Relaxed structures: TaVMoC2

In TaVMoC2, every V atom was replaced by Nb or W. Each began in the structure of TaVMoC2, and the atoms and the lattice relaxed within its symmetry.

TaVMoC2 (R3m), relaxed in PBEsol (our DFT code):
{"group": "R3m", "cell": {"a": 3.023, "c": 21.301}, "sites": [["C", "3a", 0, 0, 0.388], ["C", "3a", 0, 0, 0.6097], ["Mo", "3a", 0, 0, 0.2235], ["Ta", "3a", 0, 0, 0.7791], ["V", "3a", 0, 0, 0.9996]]}

TaVMoC2 (R3m), relaxed in AM05 (VASP):
{"group": "R3m", "cell": {"a": 3.02, "c": 21.275}, "sites": [["C", "3a", 0, 0, 0.3881], ["C", "3a", 0, 0, 0.6095], ["Mo", "3a", 0, 0, 0.2236], ["Ta", "3a", 0, 0, 0.7791], ["V", "3a", 0, 0, 0.9996]]}

TaNbMoC2 (R3m), relaxed in AM05 (VASP):
{"group": "R3m", "cell": {"a": 3.097, "c": 21.975}, "sites": [["C", "3a", 0, 0, 0.3936], ["C", "3a", 0, 0, 0.6039], ["Mo", "3a", 0, 0, 0.2216], ["Nb", "3a", 0, 0, 0.9994], ["Ta", "3a", 0, 0, 0.7814]]}

TaNbMoC2 (R3m), relaxed in r2SCAN (our DFT code):
{"group": "R3m", "cell": {"a": 3.115, "c": 22.104}, "sites": [["C", "3a", 0, 0, 0.3954], ["C", "3a", 0, 0, 0.6067], ["Mo", "3a", 0, 0, 0.7786], ["Nb", "3a", 0, 0, 0.0006], ["Ta", "3a", 0, 0, 0.2187]]}

TaNbMoC2 (R3m), relaxed in PBE (CP2K):
{"group": "R3m", "cell": {"a": 3.126, "c": 22.193}, "sites": [["C", "3a", 0, 0, 0.3955], ["C", "3a", 0, 0, 0.6063], ["Mo", "3a", 0, 0, 0.7786], ["Nb", "3a", 0, 0, 0.0005], ["Ta", "3a", 0, 0, 0.219]]}

TaWMoC2 (R3m), relaxed in r2SCAN (our DFT code):
{"group": "R3m", "cell": {"a": 3.07, "c": 22.057}, "sites": [["C", "3a", 0, 0, 0.3926], ["C", "3a", 0, 0, 0.6092], ["Mo", "3a", 0, 0, 0.7787], ["Ta", "3a", 0, 0, 0.22], ["W", "3a", 0, 0, 0.9995]]}

TaNbMoC2 (R3m), held on the lattice of TaVMoC2, relaxed in PBEsol (our DFT code):
{"group": "R3m", "cell": {"a": 3.023, "c": 21.301}, "sites": [["C", "3a", 0, 0, 0.3932], ["C", "3a", 0, 0, 0.6045], ["Mo", "3a", 0, 0, 0.2204], ["Nb", "3a", 0, 0, 0.9995], ["Ta", "3a", 0, 0, 0.7824]]}

TaNbMoC2 (R3m), held on the lattice of TaVMoC2, relaxed in r2SCAN (our DFT code):
{"group": "R3m", "cell": {"a": 3.042, "c": 21.409}, "sites": [["C", "3a", 0, 0, 0.3934], ["C", "3a", 0, 0, 0.6045], ["Mo", "3a", 0, 0, 0.2203], ["Nb", "3a", 0, 0, 0.9994], ["Ta", "3a", 0, 0, 0.7824]]}
